Relaxed structures: ScLuO3

Biaxial strain was applied to ScLuO3 in the (0001) plane. Positive strain is tensile. The atoms and the rest of the lattice relaxed, so that the only stress is the imposed one.

ScLuO3 (P3m1), +0.8% biaxial strain in the (0001) plane, relaxed in PBEsol (VASP):
{"group": "P3m1", "cell": {"a": 3.481, "c": 5.539}, "sites": [["Lu", "1c", "2/3", "1/3", 0.2376], ["O", "1a", 0, 0, 0.362], ["O", "1b", "1/3", "2/3", 0.0032], ["O", "1c", "2/3", "1/3", 0.6589], ["Sc", "1a", 0, 0, 0.7383]]}

ScLuO3 (P3m1), +1.6% biaxial strain in the (0001) plane, relaxed in PBEsol (VASP):
{"group": "P3m1", "cell": {"a": 3.508, "c": 5.488}, "sites": [["Lu", "1c", "2/3", "1/3", 0.2379], ["O", "1a", 0, 0, 0.3607], ["O", "1b", "1/3", "2/3", 0.0036], ["O", "1c", "2/3", "1/3", 0.6597], ["Sc", "1a", 0, 0, 0.7381]]}

ScLuO3 (P3m1), +2.4% biaxial strain in the (0001) plane, relaxed in PBEsol (VASP):
{"group": "P3m1", "cell": {"a": 3.536, "c": 5.438}, "sites": [["Lu", "1c", "2/3", "1/3", 0.238], ["O", "1a", 0, 0, 0.3594], ["O", "1b", "1/3", "2/3", 0.004], ["O", "1c", "2/3", "1/3", 0.6607], ["Sc", "1a", 0, 0, 0.7379]]}

ScLuO3 (P3m1), +2.4% biaxial strain in the (0001) plane, other dimensions held, relaxed in PBEsol (VASP):
{"group": "P3m1", "cell": {"a": 3.536, "c": 5.59}, "sites": [["Lu", "1c", "2/3", "1/3", 0.2385], ["O", "1a", 0, 0, 0.3618], ["O", "1b", "1/3", "2/3", 0.0061], ["O", "1c", "2/3", "1/3", 0.659], ["Sc", "1a", 0, 0, 0.7345]]}
